Relaxed structures: BaPtGe

In BaPtGe, every Ge atom was replaced by Si, Sn or Pb. Each began in the structure of BaPtGe, and the atoms and the lattice relaxed within its symmetry.

BaPtPb (P213), relaxed in PBEsol (VASP):
{"group": "P2_13", "cell": {"a": 7.208}, "sites": [["Ba", "4a", 0.1669, 0.1669, 0.1669], ["Pb", "4a", 0.1701, 0.3299, 0.6701], ["Pt", "4a", 0.0673, 0.5673, 0.9327]]}

BaPtPb (P213), held on the lattice of BaPtGe, relaxed in r2SCAN (VASP):
{"group": "P2_13", "cell": {"a": 6.791}, "sites": [["Ba", "4a", 0.1448, 0.1448, 0.1448], ["Pb", "4a", 0.168, 0.332, 0.668], ["Pt", "4a", 0.0539, 0.5539, 0.9461]]}

BaPtPb (P213), held on the lattice of BaPtGe, relaxed in PBEsol (VASP):
{"group": "P2_13", "cell": {"a": 6.732}, "sites": [["Ba", "4a", 0.1442, 0.1442, 0.1442], ["Pb", "4a", 0.1657, 0.3343, 0.6657], ["Pt", "4a", 0.0484, 0.5484, 0.9516]]}
